Crystal record: Na6LiCuS4 (C2/m)

This crystal was modelled from Na6LiAgS4 (C2/m; itself made from Na3AgS2 by substitution) by replacing Ag by Cu.

How was it computed?
Quantum ESPRESSO relaxed the cell in PBEsol, with GBRV 1.5 ultrasoft PBEsol pseudopotentials, cutoffs of 50 Ry for the orbitals and 400 Ry for the density, and Gaussian smearing of 0.02 eV. That geometry also served for the hybrid PBE0 (VASP). A copy was also relaxed with the machine-learned potential PET-MAD-S 1.6.

Computing times, on virtual CPUs of a shared server
Method | k-points | One run
PBEsol (Quantum ESPRESSO) | 4×4×4 | 3.4 min on 8 CPUs
r2SCAN+D4 (VASP) | 4×4×4 | not given
PBE0 (VASP) | 2×2×2 | not given
PET-MAD-S 1.6 | n/a | under 1 s on 1 CPU
One run is the wall time to compute the 12-atom cell from scratch, at fixed geometry with those k-points, plus any analysis of its bands, orbitals and charges, which differs between methods.

The formation energy's elemental references include the S8 molecule.

What does the calculation predict?
Method | Band gap (eV) | Formation energy (eV/atom) | Volume per atom (Å³) | Bulk modulus (GPa)
PBEsol | 2.08 | −0.965 | 22.28 | n/a
PBE0 | 4.12 | n/a | n/a | n/a
PET-MAD-S 1.6 | n/a | −1.171 | 22.38 | 30

In PBEsol the gap is indirect; the valence edge is mainly S p and Cu d; the conduction edge is mainly Na s and S s.

What is known of its stability?
At 0 K, local-orbital PBE in the program SIESTA finds no imaginary vibration at the zone centre, though PET-MAD-S 1.6 finds it unstable, with imaginary vibration in a supercell of 24 atoms (down to 47i cm⁻¹).

Where are the atoms?
The crystal is monoclinic (C2/m). Its primitive cell in extended XYZ format, in Å:
12
Lattice="6.106 3.0359 -3.4122 6.106 3.0359 3.4122 0.2235 -6.3046 0" pbc="T T T"
Li 0 0 0
Na 6.218 -0.116 -1.684
Na 6.218 -0.116 1.684
Na 3.371 -3.181 -1.646
Na 9.065 2.948 -1.646
Na 9.065 2.948 1.646
Na 3.371 -3.181 1.646
S 4.636 1.481 0
S 1.656 -1.666 0
S 10.779 1.433 0
S 7.799 -1.713 0
Cu 6.106 3.036 0